Crystal record: TaPtSe2Te2 (P2/m)

The starting structure is that of PtSe2 (P-3m1), with half of the Pt replaced by Ta and half of the Se replaced by Te in one ordered arrangement.

How was it computed?
We optimised the atoms and lattice with plane-wave rev-vdW-DF2 in VASP, keeping the symmetry.

Computing times, on virtual CPUs of a shared server
Method | k-points | One run
rev-vdW-DF2 (VASP) | 7×11×6 | 2.5 min on 6 CPUs
r2SCAN+rVV10 (VASP) | 7×11×6 | 9.1 min on 4 CPUs
One run is the wall time to compute the 6-atom cell from scratch, at fixed geometry with those k-points, plus any analysis of its bands, orbitals and charges, which differs between methods.

A machine-learned potential finds that this structure, once disturbed, distorts and gains at least 88 meV per atom. The density of states is a broadened average over interpolated bands, and can be 20% or more from the value at the Fermi level itself. A review of the runs doubts the density of states, as the average over energy may be far from the value at the Fermi level itself, and can even change the other way.

Where are the atoms?
The crystal is monoclinic (P2/m). Its primitive cell in extended XYZ format, in Å:
6
Lattice="6.3499 0 0.2516 0 3.697 0 0.2789 0 6.6135" pbc="T T T"
Se 1.675 1.848 5.407
Se 4.954 1.848 1.458
Te 4.861 0 4.707
Te 1.768 0 2.158
Ta 0 0 0
Pt 0.139 1.848 3.307

What does the calculation predict?
Property | rev-vdW-DF2
Formation energy (eV/atom) | −0.334
Volume per atom (Å³) | 25.83
Density of states at E_F (states/eV per atom) | 0.61

It has no band gap in rev-vdW-DF2.